Relaxed structures: Au

In pure Au, every Au atom was replaced by Ni or Cu. Each began in the structure of Au, and the atoms and the lattice relaxed within its symmetry.

Au (Fm-3m), relaxed in AM05 (Quantum ESPRESSO):
{"group": "Fm-3m", "cell": {"a": 4.077}, "sites": [["Au", "4b", 0, 0, 0.5]]}

Cu (Fm-3m), relaxed in AM05 (Quantum ESPRESSO):
{"group": "Fm-3m", "cell": {"a": 3.553}, "sites": [["Cu", "4a", 0, 0, 0]]}
